Relaxed structures: Fe3Ni

One point defect at a time was put into Fe3Ni: Fe vacancy; Fe-on-Ni antisite. The perfect cell has 32 atoms. Its lattice was held, and the atoms relaxed.

Fe3Ni (Pm-3m), spin-polarized, relaxed in r2SCAN (VASP):
{"group": "Pm-3m", "cell": {"a": 3.597}, "sites": [["Fe", "3c", 0, 0.5, 0.5], ["Ni", "1a", 0, 0, 0]]}

A neutral Fe vacancy in Fe3Ni (Pm-3m), 32-atom cell, spin-polarized, relaxed in r2SCAN (VASP):
{"group": "P4/mmm", "cell": {"a": 7.194, "c": 7.194}, "sites": [["Fe", "1b", 0, 0, 0.5], ["Fe", "1c", 0.5, 0.5, 0], ["Fe", "1d", 0.5, 0.5, 0.5], ["Fe", "2e", 0, 0.5, 0.5], ["Fe", "2f", 0, 0.5, 0], ["Fe", "8s", 0, 0.242, 0.2341], ["Fe", "8t", 0.2444, 0.5, 0.2546], ["Ni", "4j", 0.254, 0.254, 0], ["Ni", "4k", 0.2433, 0.2433, 0.5]]}

A neutral Fe vacancy in Fe3Ni (Pm-3m), 32-atom cell, spin-polarized, relaxed in PBEsol (VASP):
{"group": "P4/mmm", "cell": {"a": 6.967, "c": 6.967}, "sites": [["Fe", "1b", 0, 0, 0.5], ["Fe", "1c", 0.5, 0.5, 0], ["Fe", "1d", 0.5, 0.5, 0.5], ["Fe", "2e", 0, 0.5, 0.5], ["Fe", "2f", 0, 0.5, 0], ["Fe", "8s", 0, 0.245, 0.2386], ["Fe", "8t", 0.2467, 0.5, 0.252], ["Ni", "4j", 0.2512, 0.2512, 0], ["Ni", "4k", 0.2457, 0.2457, 0.5]]}

A neutral Fe-on-Ni antisite in Fe3Ni (Pm-3m), 32-atom cell, spin-polarized, relaxed in r2SCAN (VASP):
{"group": "Pm-3m", "cell": {"a": 7.194}, "sites": [["Fe", "1a", 0, 0, 0], ["Fe", "12i", 0, 0.2518, 0.2518], ["Fe", "12j", 0.2504, 0.2504, 0.5], ["Ni", "1b", 0.5, 0.5, 0.5], ["Ni", "3c", 0, 0.5, 0.5], ["Ni", "3d", 0, 0, 0.5]]}

A neutral Fe-on-Ni antisite in Fe3Ni (Pm-3m), 32-atom cell, spin-polarized, relaxed in PBEsol (VASP) (doubtful):
{"group": "Pm-3m", "cell": {"a": 6.967}, "sites": [["Fe", "1a", 0, 0, 0], ["Fe", "12i", 0, 0.2471, 0.2471], ["Fe", "12j", 0.2478, 0.2478, 0.5], ["Ni", "1b", 0.5, 0.5, 0.5], ["Ni", "3c", 0, 0.5, 0.5], ["Ni", "3d", 0, 0, 0.5]]}
